Relaxed structures: NiCu

One point defect at a time was put into NiCu: Ni vacancy; Cu-on-Ni antisite; Cu vacancy. The perfect cell has 36 atoms. Its lattice was held, and the atoms relaxed.

NiCu (P63/mmc), relaxed in r2SCAN:
{"group": "P6_3/mmc", "cell": {"a": 2.475, "c": 8.189}, "sites": [["Cu", "2a", 0, 0, 0], ["Ni", "2d", "1/3", "2/3", 0.75]]}

A neutral Ni vacancy in NiCu (P63/mmc), 36-atom cell, spin-polarized, relaxed in r2SCAN:
{"group": "P-6m2", "cell": {"a": 7.424, "c": 8.189}, "sites": [["Cu", "6n", 0.2203, 0.1101, 0.2462], ["Cu", "6n", 0.2217, 0.4434, 0.25], ["Cu", "6n", 0.5556, 0.1112, 0.2509], ["Ni", "1c", "1/3", "2/3", 0], ["Ni", "1e", "2/3", "1/3", 0], ["Ni", "3k", 0.1108, 0.2217, 0.5], ["Ni", "3k", 0.1115, 0.5557, 0.5], ["Ni", "3k", 0.4432, 0.2216, 0.5], ["Ni", "6l", 0.0002, 0.3347, 0]]}

A neutral Ni vacancy in NiCu (P63/mmc), 36-atom cell, spin-polarized, relaxed in PBEsol:
{"group": "P-6m2", "cell": {"a": 7.406, "c": 8.161}, "sites": [["Cu", "6n", 0.2202, 0.1101, 0.2459], ["Cu", "6n", 0.2217, 0.4434, 0.2496], ["Cu", "6n", 0.5556, 0.1111, 0.2503], ["Ni", "1c", "1/3", "2/3", 0], ["Ni", "1e", "2/3", "1/3", 0], ["Ni", "3k", 0.1109, 0.2218, 0.5], ["Ni", "3k", 0.1114, 0.5557, 0.5], ["Ni", "3k", 0.4432, 0.2216, 0.5], ["Ni", "6l", 0.0001, 0.3336, 0]]}

A neutral Cu-on-Ni antisite in NiCu (P63/mmc), 36-atom cell, spin-polarized, relaxed in r2SCAN:
{"group": "P-6m2", "cell": {"a": 7.424, "c": 8.189}, "sites": [["Cu", "1a", 0, 0, 0], ["Cu", "6n", 0.2222, 0.4444, 0.25], ["Cu", "6n", 0.223, 0.1115, 0.2506], ["Cu", "6n", 0.5556, 0.1112, 0.2505], ["Ni", "1c", "1/3", "2/3", 0], ["Ni", "1e", "2/3", "1/3", 0], ["Ni", "3k", 0.1111, 0.5556, 0.5], ["Ni", "3k", 0.1113, 0.2225, 0.5], ["Ni", "3k", 0.4445, 0.2222, 0.5], ["Ni", "6l", 0.0001, 0.3355, 0]]}

A neutral Cu-on-Ni antisite in NiCu (P63/mmc), 36-atom cell, spin-polarized, relaxed in PBEsol:
{"group": "P-6m2", "cell": {"a": 7.406, "c": 8.161}, "sites": [["Cu", "1a", 0, 0, 0], ["Cu", "6n", 0.2222, 0.4444, 0.2499], ["Cu", "6n", 0.223, 0.1115, 0.2505], ["Cu", "6n", 0.5556, 0.1112, 0.2504], ["Ni", "1c", "1/3", "2/3", 0], ["Ni", "1e", "2/3", "1/3", 0], ["Ni", "3k", 0.1111, 0.5555, 0.5], ["Ni", "3k", 0.1113, 0.2225, 0.5], ["Ni", "3k", 0.4444, 0.2222, 0.5], ["Ni", "6l", 0.0001, 0.3353, 0]]}

A neutral Cu vacancy in NiCu (P63/mmc), 36-atom cell, relaxed in r2SCAN:
{"group": "P-3m1", "cell": {"a": 7.424, "c": 8.189}, "sites": [["Cu", "1b", 0, 0, 0.5], ["Cu", "2d", "1/3", "2/3", 0.4997], ["Cu", "2d", "1/3", "2/3", 0.9995], ["Cu", "6g", 0, 0.3283, 0], ["Cu", "6h", 0, 0.3331, 0.5], ["Ni", "6i", 0.1098, 0.2195, 0.2485], ["Ni", "6i", 0.1105, 0.5553, 0.2488], ["Ni", "6i", 0.2216, 0.4432, 0.7506]]}

A neutral Cu vacancy in NiCu (P63/mmc), 36-atom cell, relaxed in PBEsol:
{"group": "P-3m1", "cell": {"a": 7.406, "c": 8.161}, "sites": [["Cu", "1b", 0, 0, 0.5], ["Cu", "2d", "1/3", "2/3", 0.4997], ["Cu", "2d", "1/3", "2/3", 0.9995], ["Cu", "6g", 0, 0.3283, 0], ["Cu", "6h", 0, 0.3331, 0.5], ["Ni", "6i", 0.1097, 0.2195, 0.2484], ["Ni", "6i", 0.1105, 0.5553, 0.2488], ["Ni", "6i", 0.2216, 0.4432, 0.7506]]}
